Relaxed structures: WMo3S5Se3

One point defect at a time was put into WMo3S5Se3: S vacancy (site 2 of 5); Se-on-S antisite (site 4 of 5); Se vacancy (site 2 of 3). The perfect cell has 24 atoms. Its lattice was held, and the atoms relaxed.

A neutral S vacancy (site 2 of 5) in WMo3S5Se3 (Cm), 24-atom cell, relaxed in PBE+D3(BJ):
23
Lattice="-5.5353 -3.1981 0.0002 5.5353 -3.1981 -0.0001 -2.7635 1.5991 12.3485" pbc="T T T"
S 0.904 -4.805 1.481
S -1.87 -3.198 1.477
S 0.904 -1.591 1.481
Mo -0.959 -4.824 3.008
Mo -3.708 -3.198 3.001
Mo 1.854 -3.198 3.01
Mo -0.959 -1.573 3.008
Se -1.836 -3.198 4.709
Se -4.646 -1.577 4.708
Se 0.889 -1.621 4.708
Se -1.865 0 4.711
S -0.902 -4.797 7.721
S -3.67 -3.197 7.69
S 1.865 -3.2 7.69
S -0.901 -1.599 7.72
W -1.844 -3.197 9.253
Mo -4.573 -1.599 9.255
Mo 0.964 -1.599 9.251
W -1.844 -0.001 9.253
S -3.669 -3.199 10.809
S -3.669 0.001 10.809
Se -6.434 -1.599 10.974
Se -0.89 -1.599 10.975

A neutral Se-on-S antisite (site 4 of 5) in WMo3S5Se3 (Cm), 24-atom cell, relaxed in PBE+D3(BJ):
24
Lattice="-5.5353 -3.1981 0.0002 5.5353 -3.1981 -0.0001 -2.7635 1.5991 12.3485" pbc="T T T"
S 0.92 -4.797 1.469
S -1.839 -3.197 1.469
S 3.696 -3.199 1.468
S 0.919 -1.599 1.472
Mo -0.921 -4.797 3.004
Mo -3.688 -3.197 3.001
Mo 1.847 -3.199 3.001
Mo -0.922 -1.599 3.009
Se -1.847 -3.203 4.719
Se -4.611 -1.599 4.721
Se 0.931 -1.599 4.716
Se -1.847 0.005 4.719
Se -0.915 -1.599 7.577
S -0.92 -4.797 7.736
S -3.691 -3.198 7.706
S 1.845 -3.198 7.706
W -1.872 -3.211 9.269
Mo -4.591 -1.599 9.268
Mo 0.96 -1.599 9.27
W -1.872 0.013 9.268
S -3.689 -3.195 10.829
S -3.689 -0.003 10.829
Se -6.449 -1.599 10.991
Se -0.917 -1.599 10.964

A neutral Se vacancy (site 2 of 3) in WMo3S5Se3 (Cm), 24-atom cell, relaxed in PBE+D3(BJ):
23
Lattice="-5.5353 -3.1981 0.0002 5.5353 -3.1981 -0.0001 -2.7635 1.5991 12.3485" pbc="T T T"
S 0.961 -4.797 1.506
S -1.857 -3.164 1.503
S 3.679 -3.232 1.503
S 0.923 -1.599 1.474
Mo -0.921 -4.797 3.022
Mo -3.711 -3.243 3.021
Mo 1.825 -3.153 3.021
Mo -0.868 -1.599 3.026
Se -1.837 -3.206 4.738
Se -4.617 -1.599 4.735
Se -1.837 0.008 4.738
S -0.922 -4.797 7.701
S -3.694 -3.202 7.671
S 1.841 -3.194 7.671
S -0.918 -1.599 7.7
W -1.866 -3.198 9.231
Mo -4.593 -1.599 9.234
Mo 0.942 -1.599 9.238
W -1.866 -0.001 9.231
S -3.689 -3.197 10.792
S -3.689 -0.001 10.791
Se -6.454 -1.599 10.951
Se -0.92 -1.599 10.953
